Relaxed structures: AlBP2

One point defect at a time was put into AlBP2: B vacancy (site 2 of 3); P vacancy (site 5 of 6); B-on-Al antisite (site 1 of 3). The perfect cell has 48 atoms. Its lattice was held, and the atoms relaxed.

AlBP2 (P3m1), relaxed in r2SCAN (VASP):
{"group": "P3m1", "cell": {"a": 3.508, "c": 17.935}, "sites": [["Al", "1a", 0, 0, 0.5104], ["Al", "1c", "2/3", "1/3", 0.3249], ["Al", "1c", "2/3", "1/3", 0.991], ["B", "1a", 0, 0, 0.1575], ["B", "1a", 0, 0, 0.8233], ["B", "1c", "2/3", "1/3", 0.6766], ["P", "1a", 0, 0, 0.0468], ["P", "1a", 0, 0, 0.3804], ["P", "1a", 0, 0, 0.712], ["P", "1c", "2/3", "1/3", 0.1924], ["P", "1c", "2/3", "1/3", 0.5661], ["P", "1c", "2/3", "1/3", 0.8586]]}

AlBP2 (P3m1), relaxed in PBEsol (GPAW):
{"group": "P3m1", "cell": {"a": 3.49, "c": 17.971}, "sites": [["Al", "1a", 0, 0, 0.5107], ["Al", "1c", "2/3", "1/3", 0.3239], ["Al", "1c", "2/3", "1/3", 0.9899], ["B", "1a", 0, 0, 0.1575], ["B", "1a", 0, 0, 0.8232], ["B", "1c", "2/3", "1/3", 0.6777], ["P", "1a", 0, 0, 0.0473], ["P", "1a", 0, 0, 0.3809], ["P", "1a", 0, 0, 0.7123], ["P", "1c", "2/3", "1/3", 0.1913], ["P", "1c", "2/3", "1/3", 0.5678], ["P", "1c", "2/3", "1/3", 0.8576]]}

A neutral B vacancy (site 2 of 3) in AlBP2 (P3m1), 48-atom cell, relaxed in r2SCAN (VASP):
{"group": "P3m1", "cell": {"a": 7.016, "c": 17.935}, "sites": [["Al", "1a", 0, 0, 0.0126], ["Al", "1a", 0, 0, 0.6782], ["Al", "1c", "2/3", "1/3", 0.4891], ["Al", "3d", 0.1414, 0.2828, 0.4917], ["Al", "3d", 0.5001, 0.0001, 0.0106], ["Al", "3d", 0.5005, 0.0009, 0.6762], ["B", "1c", "2/3", "1/3", 0.1792], ["B", "1c", "2/3", "1/3", 0.8443], ["B", "3d", 0.0019, 0.5009, 0.3277], ["B", "3d", 0.1664, 0.3328, 0.8446], ["B", "3d", 0.1695, 0.3391, 0.1782], ["P", "1a", 0, 0, 0.1462], ["P", "1a", 0, 0, 0.3352], ["P", "1a", 0, 0, 0.8103], ["P", "1c", "2/3", "1/3", 0.2905], ["P", "1c", "2/3", "1/3", 0.6197], ["P", "1c", "2/3", "1/3", 0.9551], ["P", "3d", 0.0093, 0.5046, 0.4384], ["P", "3d", 0.1661, 0.3323, 0.9557], ["P", "3d", 0.1666, 0.3332, 0.6216], ["P", "3d", 0.1791, 0.3583, 0.2885], ["P", "3d", 0.5001, 0.0002, 0.1431], ["P", "3d", 0.5002, 0.0004, 0.8095]]}

A neutral B vacancy (site 2 of 3) in AlBP2 (P3m1), 48-atom cell, relaxed in PBEsol (GPAW):
{"group": "P3m1", "cell": {"a": 6.98, "c": 17.971}, "sites": [["Al", "1a", 0, 0, 0.4882], ["Al", "1b", "1/3", "2/3", 0.0152], ["Al", "1b", "1/3", "2/3", 0.6783], ["Al", "3d", 0.0564, 0.5282, 0.4892], ["Al", "3d", 0.3334, 0.1667, 0.0123], ["Al", "3d", 0.3334, 0.1667, 0.6769], ["B", "1a", 0, 0, 0.1797], ["B", "1a", 0, 0, 0.8442], ["B", "3d", 0.0006, 0.5003, 0.8447], ["B", "3d", 0.3349, 0.1675, 0.3269], ["B", "3d", 0.5032, 0.0063, 0.1789], ["P", "1a", 0, 0, 0.2907], ["P", "1a", 0, 0, 0.619], ["P", "1a", 0, 0, 0.9545], ["P", "1b", "1/3", "2/3", 0.1488], ["P", "1b", "1/3", "2/3", 0.3355], ["P", "1b", "1/3", "2/3", 0.8109], ["P", "3d", 0.0019, 0.5009, 0.9552], ["P", "3d", 0.3332, 0.1666, 0.1446], ["P", "3d", 0.3332, 0.1666, 0.8103], ["P", "3d", 0.3449, 0.1724, 0.437], ["P", "3d", 0.5001, 0.0002, 0.6194], ["P", "3d", 0.5139, 0.0277, 0.2887]]}

A neutral P vacancy (site 5 of 6) in AlBP2 (P3m1), 48-atom cell, relaxed in r2SCAN (VASP):
{"group": "P3m1", "cell": {"a": 7.016, "c": 17.935}, "sites": [["Al", "1a", 0, 0, 0.4901], ["Al", "1b", "1/3", "2/3", 0.0089], ["Al", "1b", "1/3", "2/3", 0.6761], ["Al", "3d", 0.0007, 0.5004, 0.4894], ["Al", "3d", 0.2884, 0.1442, 0.0075], ["Al", "3d", 0.3351, 0.1675, 0.6756], ["B", "1a", 0, 0, 0.1781], ["B", "1a", 0, 0, 0.8254], ["B", "1b", "1/3", "2/3", 0.3225], ["B", "3d", 0.0002, 0.5001, 0.1756], ["B", "3d", 0.0054, 0.5027, 0.8453], ["B", "3d", 0.333, 0.1665, 0.3234], ["P", "1a", 0, 0, 0.2886], ["P", "1a", 0, 0, 0.6208], ["P", "1b", "1/3", "2/3", 0.1411], ["P", "1b", "1/3", "2/3", 0.4334], ["P", "1b", "1/3", "2/3", 0.809], ["P", "3d", 0.001, 0.5005, 0.62], ["P", "3d", 0.3307, 0.1654, 0.1406], ["P", "3d", 0.3317, 0.1658, 0.8096], ["P", "3d", "1/3", "1/6", 0.4342], ["P", "3d", 0.5001, 0.0001, 0.2874], ["P", "3d", 0.5029, 0.0058, 0.9559]]}

A neutral P vacancy (site 5 of 6) in AlBP2 (P3m1), 48-atom cell, relaxed in PBEsol (GPAW):
{"group": "P3m1", "cell": {"a": 6.98, "c": 17.971}, "sites": [["Al", "1a", 0, 0, 0.4913], ["Al", "1b", "1/3", "2/3", 0.0095], ["Al", "1b", "1/3", "2/3", 0.6776], ["Al", "3d", 0.0011, 0.5005, 0.4894], ["Al", "3d", 0.2828, 0.1414, 0.0072], ["Al", "3d", 0.337, 0.1685, 0.6776], ["B", "1a", 0, 0, 0.1775], ["B", "1a", 0, 0, 0.8283], ["B", "1b", "1/3", "2/3", 0.3207], ["B", "3d", 0.0041, 0.502, 0.8458], ["B", "3d", 0.3328, 0.1664, 0.322], ["B", "3d", 0.5001, 0.0002, 0.1751], ["P", "1a", 0, 0, 0.2878], ["P", "1a", 0, 0, 0.6219], ["P", "1b", "1/3", "2/3", 0.1417], ["P", "1b", "1/3", "2/3", 0.4308], ["P", "1b", "1/3", "2/3", 0.8104], ["P", "3d", 0.0014, 0.5007, 0.6193], ["P", "3d", 0.3308, 0.1654, 0.1406], ["P", "3d", 0.3325, 0.1662, 0.4323], ["P", "3d", 0.3325, 0.1663, 0.8115], ["P", "3d", 0.5002, 0.0003, 0.2866], ["P", "3d", 0.5039, 0.0077, 0.9559]]}

A neutral B-on-Al antisite (site 1 of 3) in AlBP2 (P3m1), 48-atom cell, relaxed in r2SCAN (VASP):
{"group": "P3m1", "cell": {"a": 7.016, "c": 17.935}, "sites": [["Al", "1b", "1/3", "2/3", 0.0086], ["Al", "1b", "1/3", "2/3", 0.6749], ["Al", "3d", 0.0014, 0.5007, 0.4909], ["Al", "3d", 0.3172, 0.1586, 0.6692], ["Al", "3d", 0.3344, 0.1672, 0.0091], ["B", "1a", 0, 0, 0.1783], ["B", "1a", 0, 0, 0.4799], ["B", "1a", 0, 0, 0.8424], ["B", "1b", "1/3", "2/3", 0.3249], ["B", "3d", 0.0008, 0.5004, 0.8402], ["B", "3d", 0.3283, 0.1641, 0.3281], ["B", "3d", 0.5005, 0.001, 0.1792], ["P", "1a", 0, 0, 0.2901], ["P", "1a", 0, 0, 0.5977], ["P", "1a", 0, 0, 0.9536], ["P", "1b", "1/3", "2/3", 0.143], ["P", "1b", "1/3", "2/3", 0.4347], ["P", "1b", "1/3", "2/3", 0.8067], ["P", "3d", 0, 0.5, 0.2914], ["P", "3d", 0.306, 0.153, 0.4402], ["P", "3d", 0.3284, 0.1642, 0.8046], ["P", "3d", 0.3341, 0.167, 0.143], ["P", "3d", 0.5002, 0.0003, 0.6205], ["P", "3d", 0.5003, 0.0005, 0.9519]]}

A neutral B-on-Al antisite (site 1 of 3) in AlBP2 (P3m1), 48-atom cell, relaxed in PBEsol (GPAW):
{"group": "P3m1", "cell": {"a": 6.98, "c": 17.971}, "sites": [["Al", "1c", "2/3", "1/3", 0.0095], ["Al", "1c", "2/3", "1/3", 0.6757], ["Al", "3d", 0.1657, 0.3314, 0.0102], ["Al", "3d", 0.1771, 0.3541, 0.6699], ["Al", "3d", 0.3345, 0.1672, 0.4911], ["B", "1b", "1/3", "2/3", 0.1785], ["B", "1b", "1/3", "2/3", 0.4782], ["B", "1b", "1/3", "2/3", 0.8431], ["B", "1c", "2/3", "1/3", 0.3241], ["B", "3d", 0.1688, 0.3376, 0.3274], ["B", "3d", 0.3323, 0.1662, 0.1796], ["B", "3d", 0.334, 0.167, 0.8398], ["P", "1b", "1/3", "2/3", 0.29], ["P", "1b", "1/3", "2/3", 0.5942], ["P", "1b", "1/3", "2/3", 0.9537], ["P", "1c", "2/3", "1/3", 0.1442], ["P", "1c", "2/3", "1/3", 0.4335], ["P", "1c", "2/3", "1/3", 0.8075], ["P", "3d", 0.1662, 0.3325, 0.144], ["P", "3d", 0.1695, 0.3389, 0.8055], ["P", "3d", 0.1805, 0.3611, 0.4389], ["P", "3d", 0.3317, 0.1658, 0.6207], ["P", "3d", 0.3328, 0.1664, 0.951], ["P", "3d", 0.333, 0.1665, 0.2914]]}
